Crystal record: EuCu5In (R-3m)

The starting structure is Crystallography Open Database 4002710.

VASP relaxed the atoms and the lattice in PBE+U, with PBE PAW potentials (Cu, In_d, Eu), a 520 eV cutoff, Gaussian smearing of 0.1 eV, U = 6 eV on Eu f and 6×6×6 k-points along the computed cell's own vectors. The spins are collinear and spin–orbit coupling is left out, so no moment has an orbital part. An atom's moment is the part within a sphere round it, so the atoms' moments needn't add up to the cell's. In a test, a search of spin orders like the one below ended with antiparallel spins for three in four known antiferromagnets, and with parallel ones for seven in eight ferromagnets.

Computing times, on virtual CPUs of a shared server
Method | k-points | Work | Runs | Total CPU time
PBE+U (VASP) | 6×6×6 | 1 cell of 14 atoms, relaxed | 4 | 54 h
A total includes any relaxation, mostly from another method's geometry, and further runs for band edges, spin states, other properties or references, whose cells and meshes can differ.

The PBE+U formation energy is against the pure elements, each relaxed by the same method, and has no fitted corrections. In a test on known compounds, such values lay typically 0.05 eV per atom from measured enthalpies, and over 0.18 in one case of ten. It doesn't show whether the crystal is stable against other compounds.

The crystal is trigonal, R-3m (No. 166, hexagonal axes), with a = 5.153 Å, c = 30.558 Å. These and the sites are of the conventional cell, and the computed one has 14 atoms.

Element | Site | Position | Spin moment in PBE+U (μB)
Cu | 6c | 0, 0, 0.1660 | 0.00
Cu | 6c | 0, 0, 0.3011 | −0.01
Cu | 18h | 0.3324, 0.1662, 0.0989 | 0.00
In | 6c | 0, 0, 0.3891 | 0.00
Eu | 3a | 0, 0, 0 | 6.71
Eu | 3b | 0, 0, 1/2 | 6.70

Property | Method and value
Net spin moment of the 14-atom cell | PBE+U gives 14.19 μB
Formation energy | PBE+U gives −0.135 eV/atom
Volume | PBE+U gives 16.73 Å³ per atom

In PBE+U the state given has parallel spins, and no gap or one of under 0.1 eV. Its spins started with sizes of 7 μB on Eu. The crystal was first relaxed from a start with parallel spins, and one other pattern of signs was then tried at that geometry. The first state is the one given. The other had antiparallel spins that cancel, and lay within 1 meV per atom of Eu of it, above or below. So small a difference leaves the true order open. The relaxation kept the symmetry of the atoms and their starting spins. Any distortions of under 0.02 Å were then averaged out.

The measured lattice constant a is 5.0933 Å (Bigun et al., 2017; one of 2 reports), while PBE+U gives 5.153 Å. The measured lattice constant c is 30.557 Å (Bigun et al., 2017; one of 2 reports), while PBE+U gives 30.558 Å.